Crystal record: RuAl5Ni2 (Pm)

This crystal was modelled from RuCo5Ni2 (Pm; itself made from Co by substitution) by replacing Co by Al.

How was it computed?
The geometry is from r2SCAN (VASP, 500 eV cutoff) under symmetry constraints. Values from the machine-learned potential SevenNet-0 follow a separate relaxation.

Computing times, on virtual CPUs of a shared Intel Xeon server
Method | k-points | One run
r2SCAN (VASP) | 8×14×5 | not given
r2SCAN (GPAW) | 8×14×5 | 6.9 min on 8 CPUs
SevenNet-0 | n/a | under 1 s on 1 CPU
One run is the wall time to compute the 8-atom cell from scratch, at fixed geometry with those k-points, plus any analysis of its bands, orbitals and charges, which differs between methods.

The cell's proportions changed by 28% as it relaxed. To within 0.02 Å, the relaxed crystal has the higher symmetry Pmm2. In a test of crystals so near a higher symmetry, about one in twenty had stopped over 1 meV per atom short of its minimum. The properties listed below are for a state with no moment on Ni. The density of states is a broadened average over interpolated bands, and can be 20% or more from the value at the Fermi level itself.

What does the calculation predict?
Formation energy (eV/atom): r2SCAN gives −0.539, SevenNet-0 gives −0.582
Volume per atom (Å³): r2SCAN gives 12.94, SevenNet-0 gives 13.29
Bulk modulus (GPa): SevenNet-0 gives 152
Density of states at E_F (states/eV per atom): r2SCAN gives 0.36

It has no band gap in r2SCAN, and the states at the Fermi level are mainly Ni d and Ru d.

What is known of its stability?
At 0 K, SevenNet-0 finds no imaginary vibration in a supercell of 64 atoms.

Where are the atoms?
The crystal is monoclinic (Pm). Its primitive cell in extended XYZ format, in Å:
8
Lattice="4.1231 0 0.0006 0 3.0464 0 0.0007 0 8.239" pbc="T T T"
Al 1.03 1.523 5.029
Al 3.092 0 1.03
Al 1.031 0 2.826
Al 3.092 0 5.326
Al 1.032 0 7.285
Ni 1.031 1.523 0.946
Ni 3.094 1.523 7.279
Ru 3.092 1.523 3.237